Relaxed structures: InGa2As2Sb

Films of InGa2As2Sb with (100) faces were cut to different thicknesses. Each has the bulk's composition, and bare surfaces. Indices refer to the conventional cell of the ordered crystal (Imm2). The in-plane lattice was held at the bulk's, and all atoms relaxed.

InGa2As2Sb (Imm2), relaxed in r2SCAN (VASP):
{"group": "Imm2", "cell": {"a": 4.201, "b": 12.703, "c": 5.967}, "sites": [["As", "4d", 0, 0.3234, 0.7389], ["Ga", "4d", 0, 0.1774, 0.01], ["In", "2b", 0, 0.5, 0.9747], ["Sb", "2a", 0, 0, 0.7776]]}

The (100) surface of InGa2As2Sb (Imm2), 4.2 Å film, relaxed in r2SCAN (VASP):
12
Lattice="5.9658 0 0 0 12.7026 0 0 0 15.096" pbc="T T F"
Sb 1.871 6.351 6.045
As 1.644 2.208 6.332
As 1.644 10.495 6.332
Ga 2.799 4.159 7.214
Ga 2.799 8.544 7.214
In 2.666 0 7.334
In 5.649 6.351 7.762
Ga 5.782 2.193 7.882
Ga 5.782 10.51 7.882
As 4.627 4.143 8.764
As 4.627 8.559 8.764
Sb 4.854 0 9.051

The (100) surface of InGa2As2Sb (Imm2), 4.2 Å film, relaxed in PBEsol (GPAW):
12
Lattice="5.9517 0 0 0 12.6739 0 0 0 15.096" pbc="T T F"
Sb 1.859 6.337 6.069
As 1.653 2.199 6.295
As 1.653 10.475 6.295
Ga 2.787 4.153 7.237
Ga 2.787 8.521 7.237
In 2.652 0 7.325
In 5.628 6.337 7.771
Ga 5.763 2.184 7.859
Ga 5.763 10.49 7.859
As 4.629 4.138 8.801
As 4.629 8.535 8.801
Sb 4.835 0 9.027

The (100) surface of InGa2As2Sb (Imm2), 6.3 Å film, relaxed in r2SCAN (VASP):
18
Lattice="5.9658 0 0 0 12.7026 0 0 0 17.192" pbc="T T F"
Sb 1.613 6.351 6.082
As 1.402 2.274 6.34
As 1.402 10.429 6.34
In 2.634 0 6.816
Ga 2.816 4.162 6.924
Ga 2.816 8.541 6.924
Sb 4.827 0 8.596
Ga 0.321 2.24 8.596
As 4.628 4.133 8.596
In 0.176 6.351 8.596
As 4.628 8.569 8.596
Ga 0.321 10.462 8.596
Ga 2.816 4.162 10.268
Ga 2.816 8.541 10.268
In 2.634 0 10.376
As 1.402 2.274 10.852
As 1.402 10.429 10.852
Sb 1.613 6.351 11.11

The (100) surface of InGa2As2Sb (Imm2), 6.3 Å film, relaxed in PBEsol (GPAW):
18
Lattice="5.9517 0 0 0 12.6739 0 0 0 17.192" pbc="T T F"
Sb 1.59 6.337 6.094
As 1.392 2.257 6.323
As 1.392 10.417 6.323
In 2.624 0 6.841
Ga 2.802 4.159 6.937
Ga 2.802 8.515 6.937
Sb 4.818 0 8.596
Ga 0.343 2.227 8.596
As 4.638 4.131 8.596
In 0.193 6.337 8.596
As 4.638 8.543 8.596
Ga 0.343 10.447 8.596
Ga 2.802 4.159 10.255
Ga 2.802 8.515 10.255
In 2.624 0 10.351
As 1.392 2.257 10.87
As 1.392 10.417 10.87
Sb 1.59 6.337 11.098

The (100) surface of InGa2As2Sb (Imm2), 8.4 Å film, relaxed in r2SCAN (VASP):
24
Lattice="5.9658 0 0 0 12.7026 0 0 0 19.2881" pbc="T T F"
Sb 1.669 6.351 6.034
As 1.384 2.276 6.334
As 1.384 10.427 6.334
In 2.564 0 6.92
Ga 2.753 4.151 7.039
Ga 2.753 8.551 7.039
In 0.042 6.351 8.379
Ga 0.209 2.236 8.502
Ga 0.209 10.467 8.502
Sb 4.751 0 8.625
As 4.563 4.124 8.674
As 4.563 8.579 8.674
As 1.58 2.228 10.614
As 1.58 10.475 10.614
Sb 1.768 6.351 10.663
Ga 3.192 4.115 10.786
Ga 3.192 8.587 10.786
In 3.025 0 10.909
Ga 5.736 2.2 12.249
Ga 5.736 10.503 12.249
In 5.547 6.351 12.368
As 4.367 4.076 12.954
As 4.367 8.627 12.954
Sb 4.652 0 13.254

The (100) surface of InGa2As2Sb (Imm2), 8.4 Å film, relaxed in PBEsol (GPAW):
24
Lattice="5.9517 0 0 0 12.6739 0 0 0 19.2881" pbc="T T F"
Sb 1.637 6.337 6.053
As 1.383 2.257 6.309
As 1.383 10.417 6.309
In 2.558 0 6.946
Ga 2.732 4.151 7.056
Ga 2.732 8.523 7.056
In 0.047 6.337 8.398
Ga 0.22 2.226 8.492
Ga 0.22 10.448 8.492
Sb 4.743 0 8.63
As 4.563 4.122 8.685
As 4.563 8.552 8.685
As 1.588 2.215 10.603
As 1.588 10.459 10.603
Sb 1.768 6.337 10.658
Ga 3.196 4.111 10.796
Ga 3.196 8.563 10.796
In 3.023 0 10.89
Ga 5.708 2.186 12.233
Ga 5.708 10.488 12.233
In 5.533 6.337 12.342
As 4.359 4.08 12.979
As 4.359 8.594 12.979
Sb 4.613 0 13.235
